Trigonal Sn2Ge5C from first principles

Sn2Ge5C was derived from Sn2Ge5Si (P3m1; itself made from Ge by substitution) by replacing Si by C.

How was it computed?
PBEsol: plane-wave DFT (GPAW), gave the structure
PET-OMat-S: machine-learned potential, relaxed for itself

Computing times, on virtual CPUs of a shared server
Method | k-points | One run
PBEsol (GPAW) | 10×10×3 | 3.1 min on 4 CPUs
PET-OMat-S | n/a | under 1 s on 1 CPU
One run is the wall time to compute the 8-atom cell from scratch, at fixed geometry with those k-points, plus any analysis of its bands, orbitals and charges, which differs between methods.

A machine-learned potential finds that this structure, once disturbed, distorts and gains at least 87 meV per atom. The density of states is a broadened average over interpolated bands, and can be 20% or more from the value at the Fermi level itself. The formation energy's elemental references include diamond-cubic C.

What does the calculation predict?
Property | PBEsol | PET-OMat-S
Formation energy (eV/atom) | 0.470 | 0.459
Volume per atom (Å³) | 22.76 | 23.91
Bulk modulus (GPa) | n/a | 54
Density of states at E_F (states/eV per atom) | 0.25 | n/a

It has no band gap in PBEsol.

What is known of its stability?
At 0 K, PET-OMat-S finds no imaginary vibration in a supercell of 32 atoms. In PBEsol it is unstable against its elements.

Where are the atoms?
data_Sn2Ge5C
_symmetry_space_group_name_H-M 'P3m1'
_symmetry_Int_Tables_number 156
_cell_length_a 3.976
_cell_length_b 3.976
_cell_length_c 13.297
_cell_angle_alpha 90
_cell_angle_beta 90
_cell_angle_gamma 120
loop_
_atom_site_label
_atom_site_fract_x
_atom_site_fract_y
_atom_site_fract_z
C1 0.3333 0.6667 0.3479
Ge1 0 0 0.3841
Ge2 0 0 0.5688
Ge3 0 0 0.915
Ge4 0 0 0.0978
Ge5 0.6667 0.3333 0.8514
Sn1 0.6667 0.3333 0.6525
Sn2 0.3333 0.6667 0.1827